Relaxed structures: HfTaTi2O8

Biaxial strain was applied to HfTaTi2O8 in the (001) plane. Positive strain is tensile. Indices refer to the conventional cell of the ordered crystal (C2/m). The atoms and the rest of the lattice relaxed, so that the only stress is the imposed one.

HfTaTi2O8 (C2/m), +1.5% biaxial strain in the (001) plane, spin-polarized, relaxed in r2SCAN (VASP):
{"group": "C2/m", "cell": {"a": 9.558, "b": 6.264, "c": 4.616, "beta": 90.57}, "sites": [["Hf", "2a", 0, 0, 0], ["O", "4i", 0.1558, 0.5, 0.2965], ["O", "4i", 0.1565, 0, 0.3135], ["O", "8j", 0.0951, 0.2595, 0.7993], ["Ta", "2b", 0, 0.5, 0], ["Ti", "4f", 0.25, 0.25, 0.5]]}

HfTaTi2O8 (C2/m), +1.5% biaxial strain in the (001) plane, spin-polarized, relaxed in PBEsol (VASP):
{"group": "C2/m", "cell": {"a": 9.545, "b": 6.214, "c": 4.603, "beta": 90.31}, "sites": [["Hf", "2a", 0, 0, 0], ["O", "4i", 0.1563, 0.5, 0.2947], ["O", "4i", 0.1565, 0, 0.3111], ["O", "8j", 0.0958, 0.2595, 0.7958], ["Ta", "2b", 0, 0.5, 0], ["Ti", "4f", 0.25, 0.25, 0.5]]}

HfTaTi2O8 (C2/m), +3% biaxial strain in the (001) plane, spin-polarized, relaxed in r2SCAN (VASP):
{"group": "C2/m", "cell": {"a": 9.699, "b": 6.356, "c": 4.531, "beta": 90.5}, "sites": [["Hf", "2a", 0, 0, 0], ["O", "4i", 0.1566, 0.5, 0.2946], ["O", "4i", 0.1578, 0, 0.3119], ["O", "8j", 0.0933, 0.2597, 0.797], ["Ta", "2b", 0, 0.5, 0], ["Ti", "4f", 0.25, 0.25, 0.5]]}

HfTaTi2O8 (C2/m), +3% biaxial strain in the (001) plane, spin-polarized, relaxed in PBEsol (VASP):
{"group": "C2/m", "cell": {"a": 9.686, "b": 6.306, "c": 4.516, "beta": 90.25}, "sites": [["Hf", "2a", 0, 0, 0], ["O", "4i", 0.1574, 0.5, 0.2924], ["O", "4i", 0.1581, 0, 0.309], ["O", "8j", 0.0939, 0.2597, 0.7935], ["Ta", "2b", 0, 0.5, 0], ["Ti", "4f", 0.25, 0.25, 0.5]]}

HfTaTi2O8 (C2/m), +4.5% biaxial strain in the (001) plane, spin-polarized, relaxed in r2SCAN (VASP):
{"group": "C2/m", "cell": {"a": 9.841, "b": 6.449, "c": 4.447, "beta": 90.42}, "sites": [["Hf", "2a", 0, 0, 0], ["O", "4i", 0.1568, 0.5, 0.2938], ["O", "4i", 0.1583, 0, 0.3115], ["O", "8j", 0.0921, 0.2599, 0.7956], ["Ta", "2b", 0, 0.5, 0], ["Ti", "4f", 0.25, 0.25, 0.5]]}

HfTaTi2O8 (C2/m), +4.5% biaxial strain in the (001) plane, spin-polarized, relaxed in PBEsol (VASP):
{"group": "C2/m", "cell": {"a": 9.827, "b": 6.398, "c": 4.43, "beta": 90.18}, "sites": [["Hf", "2a", 0, 0, 0], ["O", "4i", 0.1578, 0.5, 0.2913], ["O", "4i", 0.159, 0, 0.3082], ["O", "8j", 0.0926, 0.2598, 0.7922], ["Ta", "2b", 0, 0.5, 0], ["Ti", "4f", 0.25, 0.25, 0.5]]}

HfTaTi2O8 (C2/m), +4.5% biaxial strain in the (001) plane, other dimensions held, spin-polarized, relaxed in r2SCAN (VASP):
{"group": "C2/m", "cell": {"a": 9.841, "b": 6.449, "c": 4.704, "beta": 90.66}, "sites": [["Hf", "2a", 0, 0, 0], ["O", "4i", 0.1544, 0.5, 0.2983], ["O", "4i", 0.1566, 0, 0.3166], ["O", "8j", 0.0936, 0.2604, 0.805], ["Ta", "2b", 0, 0.5, 0], ["Ti", "4f", 0.25, 0.25, 0.5]]}

HfTaTi2O8 (C2/m), +4.5% biaxial strain in the (001) plane, other dimensions held, spin-polarized, relaxed in PBEsol (VASP):
{"group": "C2/m", "cell": {"a": 9.827, "b": 6.398, "c": 4.693, "beta": 90.4}, "sites": [["Hf", "2a", 0, 0, 0], ["O", "4i", 0.1546, 0.5, 0.2975], ["O", "4i", 0.1564, 0, 0.3148], ["O", "8j", 0.0945, 0.2603, 0.8026], ["Ta", "2b", 0, 0.5, 0], ["Ti", "4f", 0.25, 0.25, 0.5]]}
